Trigonal W4CoNi from first principles

The starting structure is that of CoSi2 (Fm-3m), with half of the Co replaced by Ni and Si replaced by W in one ordered arrangement.

Method
The geometry is from PBEsol (420 eV cutoff) under symmetry constraints. Single-point runs followed with r2SCAN. Values from the machine-learned potential PET-OMat-S follow a separate relaxation.

Computing times, on virtual CPUs of a shared Intel Xeon (Granite Rapids) server
Method | k-points | One run
PBEsol | 11×11×11 | 2.1 min on 4 CPUs
r2SCAN | 11×11×11 | 2.4 min on 4 CPUs
PET-OMat-S | n/a | under 1 s on 1 CPU
One run is the wall time to compute the 6-atom cell from scratch, at fixed geometry with those k-points, plus any analysis of its bands, orbitals and charges, which differs between methods.

A machine-learned potential finds that this structure, once disturbed, distorts and gains at least 461 meV per atom. The density of states is a broadened average over interpolated bands, and can be 20% or more from the value at the Fermi level itself. Bulk W4CoNi was computed with parallel spins. At its relaxed geometry under PBEsol, the lower of two antiparallel starts ends within 15 meV per magnetic atom, so the true order is left open. The k-mesh alone can make changes of about 3% in the density of states, so its trend here is hardly resolved.

Structure
Trigonal, R-3m (No. 166, hexagonal axes), with a = 4.213 Å, c = 18.107 Å
Co 3a (0, 0, 0)
Ni 3b (0, 0, 1/2)
W 6c (0, 0, 0.1314), 6c (0, 0, 0.3672)

Stability
At 0 K, PET-OMat-S finds it unstable against strain. In PBEsol it is unstable against its elements.

Properties
Method | Formation energy (eV/atom) | Spin moment per atom (μB) | Volume per atom (Å³) | Density of states at E_F (states/eV per atom)
PBEsol | 0.752 | 0.16 | 15.46 | 1.09
PET-OMat-S | 0.721 | n/a | 15.92 | n/a
r2SCAN | n/a | 0.28 | n/a | 0.82

It has no band gap in PBEsol, and the states at the Fermi level are mainly W d and Co d.